Relaxed structures: Ba2TiSi2O8

Biaxial strain was applied to Ba2TiSi2O8 in the (001) plane. Positive strain is tensile. The atoms and the rest of the lattice relaxed, so that the only stress is the imposed one.

Ba2TiSi2O8 (P4bm), relaxed in r2SCAN (VASP):
{"group": "P4bm", "cell": {"a": 8.554, "c": 5.215}, "sites": [["Ba", "4c", 0.1731, 0.6731, 0.9935], ["O", "2a", 0, 0, 0.2088], ["O", "2b", 0, 0.5, 0.6261], ["O", "4c", 0.1264, 0.3736, 0.2049], ["O", "8d", 0.0771, 0.2073, 0.6422], ["Si", "4c", 0.1281, 0.3719, 0.5105], ["Ti", "2a", 0, 0, 0.5345]]}

Ba2TiSi2O8 (P4bm), relaxed in PBE (VASP):
{"group": "P4bm", "cell": {"a": 8.615, "c": 5.295}, "sites": [["Ba", "4c", 0.1731, 0.6731, 0.9897], ["O", "2a", 0, 0, 0.2142], ["O", "2b", 0, 0.5, 0.6248], ["O", "4c", 0.1277, 0.3723, 0.2057], ["O", "8d", 0.0775, 0.2072, 0.6431], ["Si", "4c", 0.1286, 0.3714, 0.5095], ["Ti", "2a", 0, 0, 0.5349]]}

Ba2TiSi2O8 (P4bm), +1.5% biaxial strain in the (001) plane, relaxed in r2SCAN (VASP):
{"group": "P4bm", "cell": {"a": 8.68, "c": 5.135}, "sites": [["Ba", "4c", 0.173, 0.673, 0.9953], ["O", "2a", 0, 0, 0.2096], ["O", "2b", 0, 0.5, 0.6269], ["O", "4c", 0.1258, 0.3742, 0.201], ["O", "8d", 0.0764, 0.2084, 0.6412], ["Si", "4c", 0.1275, 0.3725, 0.5115], ["Ti", "2a", 0, 0, 0.5392]]}

Ba2TiSi2O8 (P4bm), +1.5% biaxial strain in the (001) plane, relaxed in PBE (VASP):
{"group": "P4bm", "cell": {"a": 8.744, "c": 5.226}, "sites": [["Ba", "4c", 0.1729, 0.6729, 0.9902], ["O", "2a", 0, 0, 0.216], ["O", "2b", 0, 0.5, 0.6253], ["O", "4c", 0.1272, 0.3728, 0.2025], ["O", "8d", 0.0767, 0.2084, 0.6422], ["Si", "4c", 0.128, 0.372, 0.5105], ["Ti", "2a", 0, 0, 0.5396]]}

Ba2TiSi2O8 (P4bm), +3% biaxial strain in the (001) plane, relaxed in r2SCAN (VASP):
{"group": "P4bm", "cell": {"a": 8.808, "c": 5.057}, "sites": [["Ba", "4c", 0.1728, 0.6728, 0.9973], ["O", "2a", 0, 0, 0.2099], ["O", "2b", 0, 0.5, 0.6278], ["O", "4c", 0.1251, 0.3749, 0.1972], ["O", "8d", 0.0759, 0.2094, 0.6401], ["Si", "4c", 0.1269, 0.3731, 0.5127], ["Ti", "2a", 0, 0, 0.5434]]}

Ba2TiSi2O8 (P4bm), +3% biaxial strain in the (001) plane, relaxed in PBE (VASP):
{"group": "P4bm", "cell": {"a": 8.873, "c": 5.159}, "sites": [["Ba", "4c", 0.1728, 0.6728, 0.9909], ["O", "2a", 0, 0, 0.2171], ["O", "2b", 0, 0.5, 0.626], ["O", "4c", 0.1267, 0.3733, 0.1994], ["O", "8d", 0.0761, 0.2095, 0.6414], ["Si", "4c", 0.1274, 0.3726, 0.5115], ["Ti", "2a", 0, 0, 0.5438]]}

Ba2TiSi2O8 (P4bm), +4.5% biaxial strain in the (001) plane, relaxed in r2SCAN (VASP):
{"group": "P4bm", "cell": {"a": 8.936, "c": 4.983}, "sites": [["Ba", "4c", 0.1725, 0.6725, 0.9987], ["O", "2a", 0, 0, 0.21], ["O", "2b", 0, 0.5, 0.6285], ["O", "4c", 0.1246, 0.3754, 0.1935], ["O", "8d", 0.0754, 0.2105, 0.6394], ["Si", "4c", 0.1264, 0.3736, 0.5139], ["Ti", "2a", 0, 0, 0.5475]]}

Ba2TiSi2O8 (P4bm), +4.5% biaxial strain in the (001) plane, relaxed in PBE (VASP):
{"group": "P4bm", "cell": {"a": 9.002, "c": 5.096}, "sites": [["Ba", "4c", 0.1724, 0.6724, 0.9911], ["O", "2a", 0, 0, 0.2181], ["O", "2b", 0, 0.5, 0.6265], ["O", "4c", 0.1263, 0.3737, 0.1966], ["O", "8d", 0.0755, 0.2106, 0.6408], ["Si", "4c", 0.1269, 0.3731, 0.5126], ["Ti", "2a", 0, 0, 0.5477]]}

Ba2TiSi2O8 (P4bm), +4.5% biaxial strain in the (001) plane, other dimensions held, relaxed in r2SCAN (VASP):
{"group": "P4bm", "cell": {"a": 8.936, "c": 5.219}, "sites": [["Ba", "4c", 0.1727, 0.6727, 0.9898], ["O", "2a", 0, 0, 0.2238], ["O", "2b", 0, 0.5, 0.6215], ["O", "4c", 0.1268, 0.3732, 0.205], ["O", "8d", 0.0755, 0.211, 0.6379], ["Si", "4c", 0.1268, 0.3732, 0.512], ["Ti", "2a", 0, 0, 0.5454]]}

Ba2TiSi2O8 (P4bm), +4.5% biaxial strain in the (001) plane, other dimensions held, relaxed in PBE (VASP):
{"group": "P4bm", "cell": {"a": 9.002, "c": 5.295}, "sites": [["Ba", "4c", 0.1731, 0.6731, 0.9837], ["O", "2a", 0, 0, 0.2294], ["O", "2b", 0, 0.5, 0.6205], ["O", "4c", 0.1283, 0.3717, 0.206], ["O", "8d", 0.0757, 0.211, 0.6396], ["Si", "4c", 0.1273, 0.3727, 0.5111], ["Ti", "2a", 0, 0, 0.5462]]}
